Relaxed structures: Al2B4PAs5

In Al2B4PAs5, every P atom was replaced by N or Sb. Each began in the structure of Al2B4PAs5, and the atoms and the lattice relaxed within its symmetry.

Al2B4PAs5 (Cm), relaxed in r2SCAN (VASP):
{"group": "Cm", "cell": {"a": 13.065, "b": 3.533, "c": 8.728, "beta": 105.9}, "sites": [["Al", "2a", 0.0938, 0.5, 0.0813], ["Al", "2a", 0.3247, 0, 0.0149], ["As", "2a", 0.0584, 0, 0.6069], ["As", "2a", 0.2109, 0.5, 0.9171], ["As", "2a", 0.278, 0.5, 0.554], ["As", "2a", 0.3941, 0, 0.305], ["As", "2a", 0.4409, 0, 0.8495], ["B", "2a", 0.1521, 0.5, 0.6698], ["B", "2a", 0.2609, 0, 0.4118], ["B", "2a", 0.4319, 0.5, 0.7152], ["B", "2a", 0.4918, 0.5, 0.3647], ["P", "2a", 0.1125, 0, 0.26]]}

Al2B4PAs5 (Cm), relaxed in PBEsol (VASP):
{"group": "Cm", "cell": {"a": 12.984, "b": 3.519, "c": 8.744, "beta": 105.9}, "sites": [["Al", "2a", 0.0929, 0.5, 0.0814], ["Al", "2a", 0.326, 0, 0.0169], ["As", "2a", 0.0591, 0, 0.6069], ["As", "2a", 0.2104, 0.5, 0.9158], ["As", "2a", 0.2781, 0.5, 0.5536], ["As", "2a", 0.3942, 0, 0.3071], ["As", "2a", 0.4398, 0, 0.8463], ["B", "2a", 0.1527, 0.5, 0.6695], ["B", "2a", 0.2606, 0, 0.4118], ["B", "2a", 0.4323, 0.5, 0.7139], ["B", "2a", 0.4916, 0.5, 0.3654], ["P", "2a", 0.1122, 0, 0.2615]]}

Al2B4NAs5 (Cm), unstable to distortion according to a learned potential, relaxed in PBEsol (VASP):
{"group": "Cm", "cell": {"a": 12.829, "b": 3.432, "c": 8.352, "beta": 105.92}, "sites": [["Al", "2a", 0.089, 0.5, 0.1256], ["Al", "2a", 0.327, 0, 0.0136], ["As", "2a", 0.0633, 0, 0.604], ["As", "2a", 0.2039, 0.5, 0.9402], ["As", "2a", 0.2701, 0.5, 0.5411], ["As", "2a", 0.4118, 0, 0.3029], ["As", "2a", 0.4425, 0, 0.8423], ["B", "2a", 0.0164, 0, 0.35], ["B", "2a", 0.153, 0.5, 0.6823], ["B", "2a", 0.2282, 0, 0.3897], ["B", "2a", 0.43, 0.5, 0.6987], ["N", "2a", 0.1148, 0, 0.2596]]}
